Relaxed structures: In2GaAs3

In In2GaAs3, every As atom was replaced by N, P or Sb. Each began in the structure of In2GaAs3, and the atoms and the lattice relaxed within its symmetry.

In2GaAs3 (I-4m2), relaxed in revPBE+D3 (SIESTA):
{"group": "I-4m2", "cell": {"a": 4.262, "c": 18.141}, "sites": [["As", "2a", 0, 0, 0], ["As", "4e", 0, 0, 0.3255], ["Ga", "2d", 0, 0.5, 0.75], ["In", "4f", 0, 0.5, 0.0871]]}

In2GaSb3 (I-4m2), relaxed in revPBE+D3 (SIESTA):
{"group": "I-4m2", "cell": {"a": 4.576, "c": 19.404}, "sites": [["Ga", "2d", 0, 0.5, 0.75], ["In", "4f", 0, 0.5, 0.0866], ["Sb", "2a", 0, 0, 0], ["Sb", "4e", 0, 0, 0.3266]]}

In2GaP3 (I-4m2), held on the lattice of In2GaAs3, relaxed in PBEsol (VASP):
{"group": "I-4m2", "cell": {"a": 4.204, "c": 17.881}, "sites": [["Ga", "2d", 0, 0.5, 0.75], ["In", "4f", 0, 0.5, 0.0871], ["P", "2a", 0, 0, 0], ["P", "4e", 0, 0, 0.3251]]}
